Crystal record: Ca6SnSiO2 (Pmma)

Ca6SnSiO2 was modelled from Ca3SnO (Pm-3m) by making a 2 + 2 superlattice of Sn and Ge (110) planes, then replacing Ge by Si.

Method
We optimised the atoms and lattice with plane-wave HSE06 in VASP, keeping the symmetry. We then ran the hybrid PBE0 (VASP) on the result. For comparison we relaxed it with r2SCAN (VASP) and the machine-learned potential SevenNet-l3i5+D3(BJ).

Computing times, on virtual CPUs of a shared Intel Xeon server
Method | k-points | One run
HSE06 (VASP) | 3×2×1 | 7.7 min on 16 CPUs
r2SCAN (VASP) | 5×4×2 | 4.6 min on 16 CPUs
PBE0 (VASP) | 3×2×1 | 3.5 min on 16 CPUs
SevenNet-l3i5+D3(BJ) | n/a | 1.3 s on 1 CPU
One run is the wall time to compute the 20-atom cell from scratch, at fixed geometry with those k-points, plus any analysis of its bands, orbitals and charges, which differs between methods. Semilocal runs correct the energies, forces and stresses of HSE06 (VASP) for a coarse k-mesh, and a single run's time leaves them out.

PBE0 is a global hybrid on PBE. PBE0 typically makes a semiconductor's gap 0.5 eV too wide. The HSE06 k-mesh is coarse, which can put its gap about 0.1 eV off.

Structure
data_Ca6SnSiO2
_symmetry_space_group_name_H-M 'Pmma'
_symmetry_Int_Tables_number 51
_cell_length_a 6.75
_cell_length_b 4.771
_cell_length_c 13.484
_cell_angle_alpha 90
_cell_angle_beta 90
_cell_angle_gamma 90
loop_
_atom_site_label
_atom_site_fract_x
_atom_site_fract_y
_atom_site_fract_z
O1 0.25 0.5 0.6226
O2 0.25 0.5 0.1276
Ca1 0 0.5 0.5
Ca2 0 0.5 0
Ca3 0.0033 0.5 0.2538
Ca4 0.25 0 0.6199
Ca5 0.25 0 0.13
Si1 0.25 0 0.3769
Sn1 0.75 0 0.1268

Stability
At 0 K, SevenNet-l3i5+D3(BJ) finds no imaginary vibration in a supercell of 80 atoms.

Properties
Method | Band gap (eV) | Formation energy (eV/atom) | Volume per atom (Å³) | Bulk modulus (GPa)
HSE06 | 0.44 | −1.596 | 21.71 | n/a
r2SCAN | 0.14 | −1.726 | 21.67 | n/a
SevenNet-l3i5+D3(BJ) | n/a | −1.661 | 21.13 | 72
PBE0 | 1.05 | n/a | n/a | n/a

In HSE06 the valence edge is mainly Sn p and Si p; the conduction edge is mainly Ca d.